Relaxed structures: CrMnSe4

In CrMnSe4, every Cr atom was replaced by Mo, Rh or W. Each began in the structure of CrMnSe4, and the atoms and the lattice relaxed within its symmetry.

CrMnSe4 (C2/m), spin-polarized, relaxed in rev-vdW-DF2 (VASP):
{"group": "C2/m", "cell": {"a": 12.777, "b": 3.505, "c": 6.081, "beta": 118.39}, "sites": [["Cr", "2d", 0, 0.5, 0.5], ["Mn", "2a", 0, 0, 0], ["Se", "4i", 0.1265, 0.5, 0.291], ["Se", "4i", 0.1268, 0, 0.7957]]}

MoMnSe4 (C2/m), held on the lattice of CrMnSe4, spin-polarized, relaxed in rev-vdW-DF2 (VASP):
{"group": "C2/m", "cell": {"a": 12.777, "b": 3.505, "c": 6.081, "beta": 118.39}, "sites": [["Mn", "2a", 0, 0, 0], ["Mo", "2d", 0, 0.5, 0.5], ["Se", "4i", 0.1313, 0.5, 0.291], ["Se", "4i", 0.1346, 0, 0.8111]]}
